Relaxed structures: Ba8Pt3S

The amount of Sr in Ba8Pt3S was varied, by putting it in place of one Ba atom (next to 2 Pt and 1 S) in cells of 48 and 12 atoms. In each cell the atoms and the lattice relaxed.

Ba8Pt3S (R-3m), relaxed in PBEsol:
{"group": "R-3m", "cell": {"a": 9.049, "c": 22.136}, "sites": [["Ba", "6c", 0, 0, 0.2423], ["Ba", "18h", 0.0036, 0.5018, 0.759], ["Pt", "9d", 0, 0.5, 0.5], ["S", "3b", 0, 0, 0.5]]}

Ba8Pt3S (R-3m), relaxed in r2SCAN+rVV10:
{"group": "R-3m", "cell": {"a": 9.125, "c": 22.57}, "sites": [["Ba", "6c", 0, 0, 0.2426], ["Ba", "18h", 0.0034, 0.5017, 0.7588], ["Pt", "9d", 0, 0.5, 0.5], ["S", "3b", 0, 0, 0.5]]}

Ba8Pt3S (R-3m), relaxed in HSEsol:
{"group": "R-3m", "cell": {"a": 9.109, "c": 22.409}, "sites": [["Ba", "6c", 0, 0, 0.2422], ["Ba", "18h", 0.0035, 0.5017, 0.7596], ["Pt", "9d", 0, 0.5, 0.5], ["S", "3b", 0, 0, 0.5]]}

Ba8Pt3S (R-3m), relaxed in HSE06:
{"group": "R-3m", "cell": {"a": 9.243, "c": 22.723}, "sites": [["Ba", "6c", 0, 0, 0.2421], ["Ba", "18h", 0.0034, 0.5017, 0.7599], ["Pt", "9d", 0, 0.5, 0.5], ["S", "3b", 0, 0, 0.5]]}

Sr substituting for Ba (next to 2 Pt and 1 S) in Ba8Pt3S (R-3m), 3.12% Sr, relaxed in r2SCAN:
48
Lattice="-9.1811 5.3007 -7.5774 9.1975 5.3049 -7.5952 0.0046 -10.6177 -7.5952" pbc="T T T"
Ba -2.258 -1.324 -20.644
Ba 2.28 -1.317 -20.65
Ba 0.017 2.618 -20.644
S -4.575 -2.665 -18.964
Pt 0.014 -2.664 -18.971
Pt -2.28 1.316 -18.959
Pt 2.314 1.32 -18.971
S 0.02 5.295 -18.964
Ba 0.013 -0.008 -17.245
Ba -2.262 -6.627 -13.069
Ba 2.284 -6.623 -13.061
Ba 0.003 -2.689 -13.078
Ba 4.6 -2.656 -13.091
Ba -4.576 -2.639 -13.093
Ba -6.823 1.335 -13.053
Ba 2.33 1.342 -13.078
Ba 6.878 1.334 -13.061
Ba -4.567 5.241 -13.053
Ba -0.002 5.283 -13.093
Ba 4.609 5.272 -13.069
Sr -2.302 1.329 -12.989
S -0.037 0.021 -11.46
Pt -2.285 -3.988 -11.391
Pt 2.307 -3.981 -11.379
Pt -4.568 -0.002 -11.39
Pt 4.601 -0.007 -11.379
Pt -6.882 3.974 -11.369
Pt -2.283 3.957 -11.39
Pt 2.311 3.973 -11.391
Ba -4.582 -5.285 -9.708
Ba 0.011 -5.309 -9.674
Ba 4.618 -5.278 -9.683
Ba -6.851 -1.35 -9.7
Ba 6.88 -1.36 -9.683
Ba -2.317 -1.335 -9.727
Ba 2.303 -1.329 -9.732
Ba -4.568 2.637 -9.68
Ba 4.603 2.645 -9.674
Ba -0.003 2.674 -9.727
Ba -2.256 6.609 -9.7
Ba 2.286 6.61 -9.708
Ba 0.005 -0.003 -5.511
Pt -2.293 -1.328 -3.792
S -4.592 2.651 -3.794
Pt 0.003 2.65 -3.792
Ba 0.004 -2.63 -2.118
Ba -2.269 1.31 -2.112
Ba 2.28 1.312 -2.118

Sr substituting for Ba (next to 2 Pt and 1 S) in Ba8Pt3S (R-3m), 3.12% Sr, relaxed in PBEsol:
48
Lattice="-9.0284 5.2125 -7.3421 9.0426 5.2145 -7.3583 0.0054 -10.4384 -7.3583" pbc="T T T"
Ba -2.224 -1.305 -20.026
Ba 2.247 -1.298 -20.03
Ba 0.018 2.578 -20.026
S -4.499 -2.618 -18.373
Pt -2.241 1.294 -18.38
S 0.018 5.205 -18.373
Ba 0.014 -0.008 -16.703
Ba -2.226 -6.517 -12.682
Ba 2.249 -6.515 -12.676
Ba -4.5 -2.595 -12.698
Ba 0.007 -2.642 -12.692
Ba 4.523 -2.612 -12.703
Ba -6.715 1.313 -12.665
Ba 2.291 1.315 -12.692
Ba 6.766 1.31 -12.676
Ba -4.494 5.159 -12.665
Ba -0.002 5.195 -12.698
Ba 4.53 5.186 -12.682
Sr -2.275 1.313 -12.599
S -0.034 0.02 -11.104
Pt -6.767 -3.916 -11.025
Pt -2.246 -3.919 -11.037
Pt 2.27 -3.914 -11.027
Pt -4.502 -0.004 -11.024
Pt 4.525 -0.008 -11.027
Pt -6.768 3.907 -11.014
Pt -2.248 3.901 -11.024
Pt 2.271 3.904 -11.037
Pt 0.008 7.818 -11.025
Ba -4.504 -5.193 -9.384
Ba 0.012 -5.219 -9.36
Ba 4.541 -5.186 -9.366
Ba -6.739 -1.327 -9.374
Ba -2.274 -1.312 -9.4
Ba 2.265 -1.307 -9.406
Ba 6.762 -1.34 -9.366
Ba -4.498 2.597 -9.356
Ba -0.001 2.625 -9.4
Ba 4.526 2.6 -9.36
Ba -2.221 6.5 -9.374
Ba 2.245 6.497 -9.384
Ba 0.005 -0.003 -5.353
Pt -2.255 -1.305 -3.675
S -4.515 2.607 -3.674
Pt 0.003 2.606 -3.675
Ba 0.003 -2.587 -2.03
Ba -2.231 1.288 -2.025
Ba 2.242 1.291 -2.03

Sr substituting for Ba (next to 2 Pt and 1 S) in Ba8Pt3S (R-3m), 3.12% Sr, relaxed in r2SCAN+rVV10:
48
Lattice="-9.0994 5.2536 -7.4751 9.1256 5.2593 -7.5035 0.0081 -10.5327 -7.5035" pbc="T T T"
Ba -2.232 -1.321 -20.407
Ba 2.274 -1.313 -20.415
Ba 0.028 2.594 -20.407
S -4.526 -2.65 -18.722
Pt 0.025 -2.648 -18.733
Pt -2.249 1.298 -18.722
Pt 2.306 1.303 -18.733
S 0.031 5.245 -18.722
Ba 0.024 -0.014 -17.006
Ba 4.568 -2.637 -12.952
Ba -2.241 -6.578 -12.929
Ba 2.273 -6.574 -12.924
Ba 0.009 -2.668 -12.939
Ba -4.533 -2.623 -12.947
Ba -6.766 1.319 -12.907
Sr -2.276 1.314 -12.852
Ba 2.316 1.326 -12.939
Ba 6.83 1.319 -12.924
Ba -4.525 5.2 -12.907
Ba 0.005 5.237 -12.947
Ba 4.577 5.23 -12.929
S -0.031 0.018 -11.32
Pt -2.259 -3.96 -11.249
Pt 2.295 -3.953 -11.239
Pt -4.524 -0.006 -11.245
Pt 4.57 -0.011 -11.239
Pt -6.819 3.937 -11.22
Pt -2.257 3.921 -11.245
Pt 2.3 3.936 -11.249
Ba -4.535 -5.249 -9.561
Ba -6.786 -1.342 -9.552
Ba -2.286 -1.328 -9.581
Ba 2.287 -1.321 -9.591
Ba 0.007 2.644 -9.581
Ba -2.231 6.548 -9.552
Ba 2.278 6.552 -9.561
Ba 0.019 -5.27 -9.534
Ba 4.587 -5.24 -9.542
Ba 6.832 -1.352 -9.542
Ba -4.522 2.611 -9.535
Ba 4.574 2.619 -9.534
Ba 0.006 -0.003 -5.462
Pt -2.272 -1.318 -3.744
S -4.551 2.627 -3.742
Pt 0.005 2.627 -3.744
Ba 0.006 -2.612 -2.067
Ba -2.249 1.298 -2.061
Ba 2.266 1.301 -2.067

Sr substituting for Ba (next to 2 Pt and 1 S) in Ba8Pt3S (R-3m), 3.12% Sr, relaxed in HSEsol:
48
Lattice="-9.0798 5.2422 -7.445 9.1012 5.2478 -7.4676 0.0059 -10.5058 -7.4676" pbc="T T T"
Ba -2.233 -1.315 -20.3
Ba 2.263 -1.307 -20.305
Ba 0.023 2.592 -20.3
S -4.521 -2.641 -18.642
Pt 0.018 -2.638 -18.649
Pt -2.249 1.299 -18.642
Pt 2.294 1.303 -18.649
S 0.026 5.236 -18.642
Ba 0.018 -0.01 -16.945
Ba -2.238 -6.56 -12.852
Ba 0.006 -2.656 -12.859
Ba -4.526 -2.613 -12.874
Ba 4.552 -2.628 -12.881
Ba 2.303 1.322 -12.859
Ba 0 5.227 -12.874
Ba 4.562 5.218 -12.852
Ba 2.263 -6.557 -12.848
Ba -6.75 1.317 -12.832
Sr -2.274 1.313 -12.772
Ba 6.811 1.318 -12.848
Ba -4.516 5.187 -12.832
S -0.028 0.016 -11.254
Pt -2.258 -3.947 -11.197
Pt 2.286 -3.941 -11.19
Pt -4.52 -0.007 -11.19
Pt 4.556 -0.009 -11.19
Pt -6.804 3.928 -11.171
Pt -2.254 3.918 -11.19
Pt 2.289 3.929 -11.197
Ba -2.285 -1.323 -9.553
Ba 2.285 -1.319 -9.558
Ba 0.003 2.64 -9.553
Ba 0.016 -5.254 -9.504
Ba -4.529 -5.234 -9.537
Ba 4.57 -5.227 -9.522
Ba -6.78 -1.338 -9.526
Ba 6.812 -1.344 -9.522
Ba -4.514 2.606 -9.503
Ba 4.558 2.613 -9.504
Ba -2.231 6.541 -9.526
Ba 2.269 6.539 -9.537
Ba 0.005 -0.003 -5.423
Pt -2.268 -1.315 -3.727
S -4.541 2.622 -3.728
Pt 0.005 2.621 -3.727
Ba 0.005 -2.607 -2.076
Ba -2.246 1.297 -2.071
Ba 2.26 1.299 -2.076

Sr substituting for Ba (next to 2 Pt and 1 S) in Ba8Pt3S (R-3m), 3.12% Sr, relaxed in HSE06:
48
Lattice="-9.2138 5.3196 -7.5567 9.2301 5.3245 -7.5736 0.0039 -10.6558 -7.5736" pbc="T T T"
Ba -2.272 -1.331 -20.588
Ba 2.293 -1.324 -20.592
Ba 0.017 2.633 -20.588
S -4.592 -2.675 -18.913
Pt -2.289 1.321 -18.911
S 0.02 5.314 -18.913
Ba 0.012 -0.007 -17.196
Ba 4.614 -2.664 -13.061
Ba -4.593 -2.648 -13.06
Ba -0.003 5.302 -13.06
Ba -2.275 -6.653 -13.03
Ba 2.295 -6.65 -13.025
Ba 0.002 -2.689 -13.038
Ba -6.85 1.337 -13.015
Sr -2.31 1.333 -12.95
Ba 2.33 1.343 -13.038
Ba 6.906 1.338 -13.025
Ba -4.583 5.264 -13.015
Ba 4.625 5.296 -13.03
Pt -2.295 -4.002 -11.359
Pt -4.588 -0.004 -11.355
S -0.032 0.018 -11.413
Pt -2.291 3.975 -11.355
Pt 2.318 3.988 -11.359
Pt -6.909 -3.999 -11.346
Pt 2.314 -3.995 -11.35
Pt 4.617 -0.007 -11.35
Pt -6.905 3.987 -11.337
Pt 0.009 7.983 -11.346
Ba -4.6 -5.306 -9.681
Ba 4.632 -5.3 -9.662
Ba -6.883 -1.355 -9.673
Ba 6.906 -1.362 -9.662
Ba -2.324 -1.338 -9.698
Ba 2.314 -1.336 -9.7
Ba -0.003 2.682 -9.698
Ba -2.268 6.638 -9.673
Ba 2.295 6.637 -9.681
Ba 0.012 -5.327 -9.644
Ba -4.583 2.646 -9.648
Ba 4.62 2.654 -9.644
Ba 0.006 -0.003 -5.5
Pt -2.301 -1.333 -3.782
S -4.608 2.661 -3.782
Pt 0.004 2.659 -3.782
Ba 0.004 -2.644 -2.113
Ba -2.279 1.316 -2.107
Ba 2.292 1.318 -2.113

Sr substituting for Ba (next to 2 Pt and 1 S) in Ba8Pt3S (R-3m), 12.5% Sr, relaxed in r2SCAN:
12
Lattice="4.5065 2.6938 7.4944 -4.64 2.6789 7.5834 -0.0796 -5.2496 7.4944" pbc="T T T"
Pt -2.319 1.339 3.794
Ba -0.012 0.007 5.471
Ba -0.11 -2.63 9.585
Ba 2.222 1.41 9.585
Sr -2.411 1.392 9.724
S -0.15 0.086 11.227
Pt -4.671 0.055 11.33
Pt -2.383 4.017 11.33
Ba 2.189 -1.264 12.909
Ba -2.412 -1.287 12.985
Ba -0.091 2.733 12.985
Ba -0.198 0.114 17.104

Sr substituting for Ba (next to 2 Pt and 1 S) in Ba8Pt3S (R-3m), 12.5% Sr, relaxed in PBEsol:
12
Lattice="4.4638 2.6287 7.2785 -4.5412 2.6218 7.3292 -0.0446 -5.1802 7.2785" pbc="T T T"
Pt -0.021 -2.594 3.647
Pt 2.236 1.315 3.647
Pt -2.266 1.308 3.658
Ba -0.008 0.005 5.321
Ba -0.051 -2.614 9.279
Ba 2.238 1.351 9.279
Sr -2.333 1.347 9.401
S -0.1 0.058 10.879
Ba -2.332 -1.288 12.596
Ba 2.192 -1.265 12.554
Ba -0.05 2.663 12.596
Ba -0.113 0.066 16.572

Sr substituting for Ba (next to 2 Pt and 1 S) in Ba8Pt3S (R-3m), 12.5% Sr, relaxed in r2SCAN+rVV10:
12
Lattice="4.4844 2.6606 7.4075 -4.5906 2.6504 7.4779 -0.0619 -5.2139 7.4075" pbc="T T T"
Pt -2.293 1.324 3.738
Ba -0.01 0.006 5.424
Ba -0.082 -2.618 9.446
Ba 2.226 1.38 9.446
Sr -2.368 1.367 9.574
S -0.128 0.074 11.086
Pt -4.614 0.043 11.183
Pt -2.344 3.974 11.183
Ba -2.371 -1.288 12.845
Ba 2.188 -1.263 12.775
Ba -0.07 2.697 12.845
Ba -0.156 0.09 16.873

Sr substituting for Ba (next to 2 Pt and 1 S) in Ba8Pt3S (R-3m), 12.5% Sr, relaxed in HSEsol:
12
Lattice="4.488 2.6478 7.3704 -4.571 2.6391 7.4258 -0.0491 -5.2107 7.3704" pbc="T T T"
Pt -2.283 1.318 3.71
Ba -0.005 0.003 5.381
Ba -0.059 -2.624 9.414
Ba 2.243 1.363 9.414
Sr -2.345 1.354 9.53
S -0.104 0.06 11.029
Pt -4.591 0.031 11.113
Pt -2.322 3.96 11.113
Ba -2.353 -1.291 12.745
Ba 2.201 -1.271 12.703
Ba -0.059 2.683 12.745
Ba -0.126 0.073 16.788

Sr substituting for Ba (next to 2 Pt and 1 S) in Ba8Pt3S (R-3m), 12.5% Sr, relaxed in HSE06:
12
Lattice="4.5412 2.6939 7.4744 -4.6429 2.6806 7.5428 -0.0624 -5.2797 7.4744" pbc="T T T"
Pt -2.32 1.34 3.771
Ba -0.006 0.003 5.454
Ba -0.08 -2.65 9.557
Ba 2.255 1.394 9.557
Sr -2.392 1.381 9.68
S -0.12 0.069 11.195
Pt -4.667 0.04 11.278
Pt -2.368 4.022 11.278
Ba -2.4 -1.301 12.929
Ba 2.22 -1.281 12.877
Ba -0.073 2.729 12.929
Ba -0.155 0.09 17.037
